Ti2ReS3Se3 (Cm)

Ti2ReS3Se3 was modelled from Mo2ReS3Se3 (Cm; itself made from MoS2 by substitution) by replacing Mo by Hf, then replacing Hf by Ti.

How was it computed?
We optimised the atoms and lattice with plane-wave r2SCAN+rVV10 in our DFT code, keeping the symmetry. We then ran the hybrid HSE06 (our DFT code) and the hybrid HSEsol (our DFT code) on the result. For comparison we relaxed it with rVV10 (our DFT code).

Computing times, on virtual CPUs of a shared AMD EPYC server
Method | k-points | One run
r2SCAN+rVV10 (our DFT code) | 9×9×9 | 3.1 min on 2 CPUs
r2SCAN+rVV10 (VASP) | 9×9×9 | not given
rVV10 (our DFT code) | 9×9×9 | 3.5 min on 1 CPU
r2SCAN+SOC (our DFT code) | 9×9×9 | 3.7 min on 6 CPUs
HSEsol (our DFT code) | 9×9×9 | 2.1 min on 16 CPUs
HSE06 (our DFT code) | 9×9×9 | 2 min on 16 CPUs
One run is the wall time to compute the 9-atom cell from scratch, at fixed geometry with those k-points, plus any analysis of its bands, orbitals and charges, which differs between methods.

The formation energy's elemental references include the S8 molecule. HSE06 tends to make a metal's bands too wide and its moments too large, so a GGA is often nearer to measurement. HSEsol tends to make a metal's bands too wide and its moments too large, so a GGA is often nearer to measurement. HSEsol is HSE06's screened hybrid on PBEsol in place of PBE. The density of states is a broadened average over interpolated bands, and can be 20% or more from the value at the Fermi level itself.

Where are the atoms?
data_Ti2ReS3Se3
_symmetry_space_group_name_H-M 'Cm'
_symmetry_Int_Tables_number 8
_cell_length_a 12.717
_cell_length_b 3.299
_cell_length_c 9.956
_cell_angle_alpha 90
_cell_angle_beta 120.51
_cell_angle_gamma 90
loop_
_atom_site_label
_atom_site_fract_x
_atom_site_fract_y
_atom_site_fract_z
S1 0.8861 0 0.5275
S2 0.6753 0 0.5813
S3 0.5514 0 0.8699
Se1 0.2253 0 0.1896
Se2 0.9954 0 0.2511
Se3 0.3286 0 0.9192
Ti1 0.6651 0 0.3291
Ti2 0.3383 0 0.6669
Re1 0.9986 0 0.9994

What does the calculation predict?
Property | r2SCAN+rVV10 | HSE06 | rVV10 | HSEsol
Formation energy (eV/atom) | −1.052 | n/a | −0.902 | n/a
Volume per atom (Å³) | 19.99 | n/a | 20.44 | n/a
Density of states at E_F (states/eV per atom) | 0.22 | 0.11 | 0.32 | 0.11

It has no band gap in r2SCAN+rVV10, and the states at the Fermi level are mainly Ti d and Re d. It has none in HSEsol or HSE06 either.